Relaxed structures: SrScAgTe3

The crystal structure of SrScAgTe3 was changed from P21/m to Cmcm or C2/m. The composition was held, and the atoms and the lattice relaxed within each structure's symmetry.

SrScAgTe3 (P21/m), relaxed in PBEsol (VASP):
{"group": "P2_1/m", "cell": {"a": 8.384, "b": 4.263, "c": 9.865, "beta": 105.13}, "sites": [["Ag", "2e", 0.0815, 0.75, 0.0901], ["Sc", "2e", 0.3174, 0.25, 0.3339], ["Sr", "2e", 0.2109, 0.75, 0.7641], ["Te", "2e", 0.0925, 0.75, 0.3725], ["Te", "2e", 0.2763, 0.25, 0.0338], ["Te", "2e", 0.438, 0.25, 0.6429]]}

SrScAgTe3 (P21/m), relaxed in optPBE-vdW (VASP):
{"group": "P2_1/m", "cell": {"a": 8.579, "b": 4.348, "c": 10.046, "beta": 104.92}, "sites": [["Ag", "2e", 0.0822, 0.75, 0.0872], ["Sc", "2e", 0.3202, 0.25, 0.334], ["Sr", "2e", 0.2085, 0.75, 0.7628], ["Te", "2e", 0.0957, 0.75, 0.3707], ["Te", "2e", 0.2803, 0.25, 0.0333], ["Te", "2e", 0.4368, 0.25, 0.6426]]}

SrScAgTe3 (P21/m), relaxed in WC (SIESTA):
{"group": "P2_1/m", "cell": {"a": 8.344, "b": 4.281, "c": 9.957, "beta": 105.11}, "sites": [["Ag", "2e", 0.0805, 0.75, 0.0899], ["Sc", "2e", 0.3166, 0.25, 0.3344], ["Sr", "2e", 0.2136, 0.75, 0.7689], ["Te", "2e", 0.0894, 0.75, 0.3726], ["Te", "2e", 0.2839, 0.25, 0.036], ["Te", "2e", 0.436, 0.25, 0.6411]]}

SrScAgTe3 (C2/m), relaxed in PBEsol (VASP):
{"group": "C2/m", "cell": {"a": 19.0, "b": 4.253, "c": 8.715, "beta": 101.33}, "sites": [["Ag", "4i", 0.0419, 0, 0.7102], ["Sc", "4i", 0.1634, 0.5, 0.5886], ["Sr", "4i", 0.1294, 0.5, 0.0759], ["Te", "2a", 0, 0, 0], ["Te", "2d", 0, 0.5, 0.5], ["Te", "4i", 0.1769, 0, 0.3692], ["Te", "4i", 0.1872, 0, 0.8264]]}

SrScAgTe3 (C2/m), relaxed in optPBE-vdW (VASP):
{"group": "C2/m", "cell": {"a": 19.311, "b": 4.328, "c": 9.016, "beta": 101.93}, "sites": [["Ag", "4i", 0.0375, 0, 0.7118], ["Sc", "4i", 0.1647, 0.5, 0.5866], ["Sr", "4i", 0.1307, 0.5, 0.0729], ["Te", "2a", 0, 0, 0], ["Te", "2d", 0, 0.5, 0.5], ["Te", "4i", 0.1759, 0, 0.3688], ["Te", "4i", 0.1863, 0, 0.8212]]}

SrScAgTe3 (C2/m), relaxed in WC (SIESTA):
{"group": "C2/m", "cell": {"a": 19.019, "b": 4.279, "c": 8.782, "beta": 101.23}, "sites": [["Ag", "4i", 0.0408, 0, 0.7094], ["Sc", "4i", 0.1646, 0.5, 0.5903], ["Sr", "4i", 0.1289, 0.5, 0.0763], ["Te", "2a", 0, 0, 0], ["Te", "2d", 0, 0.5, 0.5], ["Te", "4i", 0.176, 0, 0.3699], ["Te", "4i", 0.1882, 0, 0.828]]}
